Relaxed structures: SnGeSi2O8

In SnGeSi2O8, one Ge atom in 4 was replaced by Fe or Sb. All runs used one cell of 48 atoms, in which the atoms and the lattice relaxed.

Fe substituting for Ge in SnGeSi2O8 (C2), 1 in 4, spin-polarized, relaxed in PBEsol:
{"group": "C2", "cell": {"a": 14.037, "b": 14.453, "c": 10.07, "beta": 133.76}, "sites": [["Fe", "2a", 0, 0.463, 0], ["Ge", "2a", 0, 0.9697, 0], ["Ge", "4c", 0.2486, 0.7164, 0.0008], ["O", "4c", 0.0702, 0.1118, 0.4345], ["O", "4c", 0.0703, 0.6109, 0.4273], ["O", "4c", 0.0715, 0.0352, 0.1952], ["O", "4c", 0.0765, 0.5363, 0.1895], ["O", "4c", 0.1132, 0.7163, 0.2634], ["O", "4c", 0.1173, 0.2157, 0.2761], ["O", "4c", 0.1226, 0.8965, 0.0571], ["O", "4c", 0.1261, 0.1447, 0.9379], ["O", "4c", 0.1274, 0.6418, 0.945], ["O", "4c", 0.1278, 0.3831, 0.0863], ["O", "4c", 0.1335, 0.4658, 0.7292], ["O", "4c", 0.1346, 0.9614, 0.7287], ["O", "4c", 0.1627, 0.8563, 0.5487], ["O", "4c", 0.1745, 0.7795, 0.8017], ["O", "4c", 0.1816, 0.2847, 0.8075], ["O", "4c", 0.1823, 0.3654, 0.5695], ["Si", "4c", 0.0298, 0.6264, 0.2323], ["Si", "4c", 0.0304, 0.127, 0.2407], ["Si", "4c", 0.213, 0.8703, 0.7499], ["Si", "4c", 0.2216, 0.378, 0.7636], ["Sn", "2b", 0, 0.0276, 0.5], ["Sn", "2b", 0, 0.5318, 0.5], ["Sn", "4c", 0.247, 0.7804, 0.4944]]}

Sb substituting for Ge in SnGeSi2O8 (C2), 1 in 4, spin-polarized, relaxed in PBEsol:
{"group": "C2", "cell": {"a": 14.515, "b": 14.021, "c": 10.251, "beta": 133.83}, "sites": [["Ge", "2b", 0, 0.5241, 0.5], ["Ge", "4c", 0.2481, 0.7864, 0.5143], ["O", "4c", 0.0591, 0.1118, 0.4344], ["O", "4c", 0.0613, 0.5993, 0.4404], ["O", "4c", 0.0837, 0.031, 0.2239], ["O", "4c", 0.0993, 0.5429, 0.2298], ["O", "4c", 0.1082, 0.634, 0.9243], ["O", "4c", 0.1097, 0.144, 0.9308], ["O", "4c", 0.1177, 0.7259, 0.319], ["O", "4c", 0.1188, 0.3862, 0.0391], ["O", "4c", 0.1248, 0.4583, 0.6903], ["O", "4c", 0.129, 0.2161, 0.3023], ["O", "4c", 0.1395, 0.8837, 0.0781], ["O", "4c", 0.1664, 0.2714, 0.7552], ["O", "4c", 0.167, 0.9845, 0.7523], ["O", "4c", 0.1685, 0.794, 0.8022], ["O", "4c", 0.1941, 0.3606, 0.5525], ["O", "4c", 0.1971, 0.8615, 0.5903], ["Sb", "2b", 0, 0.0175, 0.5], ["Si", "4c", 0.0386, 0.1266, 0.2579], ["Si", "4c", 0.0411, 0.6258, 0.2676], ["Si", "4c", 0.2133, 0.3689, 0.7287], ["Si", "4c", 0.2302, 0.8805, 0.7774], ["Sn", "2a", 0, 0.4771, 0], ["Sn", "2a", 0, 0.9646, 0], ["Sn", "4c", 0.2489, 0.2147, 0.9867]]}
